Relaxed structures: MnNi2Sb

In MnNi2Sb, every Sb atom was replaced by P, Ge or Sn. Each began in the structure of MnNi2Sb, and the atoms and the lattice relaxed within its symmetry.

MnNi2Sb (Fm-3m), spin-polarized, relaxed in LDA (CP2K):
{"group": "Fm-3m", "cell": {"a": 5.925}, "sites": [["Mn", "4a", 0, 0, 0], ["Ni", "8c", 0.25, 0.25, 0.25], ["Sb", "4b", 0, 0, 0.5]]}

MnNi2P (Fm-3m), spin-polarized, unstable to distortion according to a learned potential, relaxed in PBE (VASP):
{"group": "Fm-3m", "cell": {"a": 5.694}, "sites": [["Mn", "4a", 0, 0, 0], ["Ni", "8c", 0.25, 0.25, 0.25], ["P", "4b", 0, 0, 0.5]]}

MnNi2P (Fm-3m), spin-polarized, unstable to distortion according to a learned potential, relaxed in r2SCAN (our DFT code):
{"group": "Fm-3m", "cell": {"a": 5.656}, "sites": [["Mn", "4a", 0, 0, 0], ["Ni", "8c", 0.25, 0.25, 0.25], ["P", "4b", 0, 0, 0.5]]}

MnNi2P (Fm-3m), spin-polarized, unstable to distortion according to a learned potential, relaxed in LDA (CP2K):
{"group": "Fm-3m", "cell": {"a": 5.547}, "sites": [["Mn", "4a", 0, 0, 0], ["Ni", "8c", 0.25, 0.25, 0.25], ["P", "4b", 0, 0, 0.5]]}

MnNi2Ge (Fm-3m), spin-polarized, relaxed in PBEsol (our DFT code):
{"group": "Fm-3m", "cell": {"a": 5.716}, "sites": [["Ge", "4b", 0, 0, 0.5], ["Mn", "4a", 0, 0, 0], ["Ni", "8c", 0.25, 0.25, 0.25]]}

MnNi2Ge (Fm-3m), spin-polarized, relaxed in r2SCAN (our DFT code):
{"group": "Fm-3m", "cell": {"a": 5.767}, "sites": [["Ge", "4b", 0, 0, 0.5], ["Mn", "4a", 0, 0, 0], ["Ni", "8c", 0.25, 0.25, 0.25]]}

MnNi2Ge (Fm-3m), spin-polarized, relaxed in LDA (CP2K):
{"group": "Fm-3m", "cell": {"a": 5.648}, "sites": [["Ge", "4b", 0, 0, 0.5], ["Mn", "4a", 0, 0, 0], ["Ni", "8c", 0.25, 0.25, 0.25]]}

MnNi2Ge (Fm-3m), held on the lattice of MnNi2Sb, spin-polarized, relaxed in PBEsol (our DFT code):
{"group": "Fm-3m", "cell": {"a": 5.966}, "sites": [["Ge", "4b", 0, 0, 0.5], ["Mn", "4a", 0, 0, 0], ["Ni", "8c", 0.25, 0.25, 0.25]]}

MnNi2Ge (Fm-3m), held on the lattice of MnNi2Sb, spin-polarized, relaxed in PBE (VASP):
{"group": "Fm-3m", "cell": {"a": 6.063}, "sites": [["Ge", "4b", 0, 0, 0.5], ["Mn", "4a", 0, 0, 0], ["Ni", "8c", 0.25, 0.25, 0.25]]}

MnNi2Ge (Fm-3m), held on the lattice of MnNi2Sb, spin-polarized, relaxed in r2SCAN (our DFT code):
{"group": "Fm-3m", "cell": {"a": 6.029}, "sites": [["Ge", "4b", 0, 0, 0.5], ["Mn", "4a", 0, 0, 0], ["Ni", "8c", 0.25, 0.25, 0.25]]}

MnNi2Ge (Fm-3m), held on the lattice of MnNi2Sb, spin-polarized, relaxed in LDA (CP2K):
{"group": "Fm-3m", "cell": {"a": 5.925}, "sites": [["Ge", "4b", 0, 0, 0.5], ["Mn", "4a", 0, 0, 0], ["Ni", "8c", 0.25, 0.25, 0.25]]}
